Crystal record: Ga4BSb5 (I-4)

This crystal was modelled from Ga4BAs5 (I-4; itself made from GaAs by substitution) by replacing As by Sb.

The geometry is from r2SCAN (our DFT code, 500 eV cutoff) under symmetry constraints. Single-point runs followed with the hybrid HSE06 (VASP).

Computing times, on virtual CPUs of a shared AMD EPYC server
Method | k-points | One run
r2SCAN (our DFT code) | 5×5×5 | 86 s on 1 CPU
GLLB-SC (GPAW) | 5×5×5 | not given
HSE06 (VASP) | 3×3×3 | not given
HISS (our DFT code) | 3×3×3 | 60 s on 2 CPUs
One run is the wall time to compute the 10-atom cell from scratch, at fixed geometry with those k-points, plus any analysis of its bands, orbitals and charges, which differs between methods. Semilocal runs correct the energies, forces and stresses of HISS (our DFT code) for a coarse k-mesh, and a single run's time leaves them out.

Spin-orbit coupling is left out of the properties listed below, though the crystal holds Sb. For the thermal conductivity, force constants were fitted to randomly displaced supercells, with k-meshes of their own, for the phonons' Boltzmann equation with three-phonon, four-phonon and isotope scattering. The crystal is perfect, ordered and at its 0 K volume, and conduction and scattering by electrons are left out. With r2SCAN or PBEsol, half of about 90 measured crystals came within a fifth and nine in ten within a factor of 2, not counting the softest and most anharmonic, for which no value is given. A random alloy can conduct several times less than an ordered one, and tens of times less if its masses differ widely. A learned potential lacks long-range dipole forces, and is typically 10 to 25% from DFT.

The crystal is tetragonal (I-4). Its primitive cell in JSON:
{"lattice_angstrom": [[-4.6959, 4.6959, 2.9822], [4.6959, -4.6959, 2.9822], [4.6959, 4.6959, -2.9822]], "species": ["B", "Ga", "Ga", "Ga", "Ga", "Sb", "Sb", "Sb", "Sb", "Sb"], "fractional": [[0.25, 0.75, 0.5], [0.6467, 0.5405, 0.6903], [0.8503, 0.9565, 0.3097], [0.4595, 0.1497, 0.1062], [0.0435, 0.3533, 0.8938], [0.5, 0.5, 0.0], [0.119, 0.7137, 0.7718], [0.6528, 0.881, 0.5947], [0.2863, 0.0581, 0.4053], [0.9419, 0.3472, 0.2282]]}

Property | Method and value
Band gap (eV) | r2SCAN gives 0.75, HSE06 gives 1.09
Formation energy (eV/atom) | r2SCAN gives −0.081
Volume per atom (Å³) | r2SCAN gives 26.30
Mean lattice thermal conductivity at 300 K (W/(m K)) | r2SCAN gives 23.4

In r2SCAN the gap is direct; the valence edge is mainly Sb p and Ga p; the conduction edge is mainly Ga s and Sb s. LDA in the program GPAW disagrees on the band gap, giving 0.26 eV. vdW-DF3-opt1 typically makes a semiconductor's gap 1.2 eV too narrow. VdW-DF3-opt1 in the program Quantum ESPRESSO disagrees on the band gap, giving 0.28 eV.

At 0 K, r2SCAN finds no imaginary vibration at the zone centre.